Relaxed structures: POFCl2

In POFCl2, every P atom was replaced by N, As or Sb. Each began in the structure of POFCl2, and the atoms and the lattice relaxed within its symmetry.

POFCl2 (P21/c), relaxed in r2SCAN+D3(BJ) (VASP):
{"group": "P2_1/c", "cell": {"a": 9.242, "b": 5.505, "c": 8.984, "beta": 115.64}, "sites": [["Cl", "4e", 0.197, 0.5974, 0.3811], ["Cl", "4e", 0.4262, 0.1874, 0.6062], ["F", "4e", 0.096, 0.1658, 0.4644], ["O", "4e", 0.2101, 0.0364, 0.1983], ["P", "4e", 0.2232, 0.138, 0.0554]]}

POFCl2 (P21/c), relaxed in rev-vdW-DF2 (VASP):
{"group": "P2_1/c", "cell": {"a": 9.333, "b": 5.499, "c": 9.112, "beta": 115.91}, "sites": [["Cl", "4e", 0.1962, 0.6, 0.3804], ["Cl", "4e", 0.4292, 0.1893, 0.6057], ["F", "4e", 0.0981, 0.1619, 0.4642], ["O", "4e", 0.2118, 0.0356, 0.1978], ["P", "4e", 0.2249, 0.1372, 0.0552]]}

NOFCl2 (P21/c), relaxed in rev-vdW-DF2 (VASP):
{"group": "P2_1/c", "cell": {"a": 8.701, "b": 5.074, "c": 9.476, "beta": 115.02}, "sites": [["Cl", "4e", 0.1545, 0.5482, 0.3141], ["Cl", "4e", 0.4162, 0.16, 0.5393], ["F", "4e", 0.0843, 0.2172, 0.4931], ["N", "4e", 0.232, 0.0784, 0.011], ["O", "4e", 0.2629, 0.567, 0.6167]]}

AsOFCl2 (P21/c), relaxed in rev-vdW-DF2 (VASP):
{"group": "P2_1/c", "cell": {"a": 9.638, "b": 5.663, "c": 9.385, "beta": 117.31}, "sites": [["As", "4e", 0.2317, 0.1354, 0.0602], ["Cl", "4e", 0.1916, 0.6115, 0.3745], ["Cl", "4e", 0.4466, 0.189, 0.6105], ["F", "4e", 0.0959, 0.143, 0.4617], ["O", "4e", 0.2176, 0.036, 0.2169]]}

AsOFCl2 (P21/c), held on the lattice of POFCl2, relaxed in r2SCAN+D3(BJ) (VASP):
{"group": "P2_1/c", "cell": {"a": 9.248, "b": 5.498, "c": 8.994, "beta": 115.65}, "sites": [["As", "4e", 0.2244, 0.1427, 0.058], ["Cl", "4e", 0.2035, 0.614, 0.3787], ["Cl", "4e", 0.4378, 0.1617, 0.6137], ["F", "4e", 0.0817, 0.1461, 0.452], ["O", "4e", 0.2043, 0.0416, 0.217]]}

AsOFCl2 (P21/c), held on the lattice of POFCl2, relaxed in rev-vdW-DF2 (VASP):
{"group": "P2_1/c", "cell": {"a": 9.336, "b": 5.499, "c": 9.116, "beta": 115.93}, "sites": [["As", "4e", 0.2284, 0.1395, 0.0591], ["Cl", "4e", 0.1963, 0.618, 0.3743], ["Cl", "4e", 0.4478, 0.1767, 0.613], ["F", "4e", 0.0894, 0.1364, 0.4568], ["O", "4e", 0.2089, 0.0403, 0.2188]]}
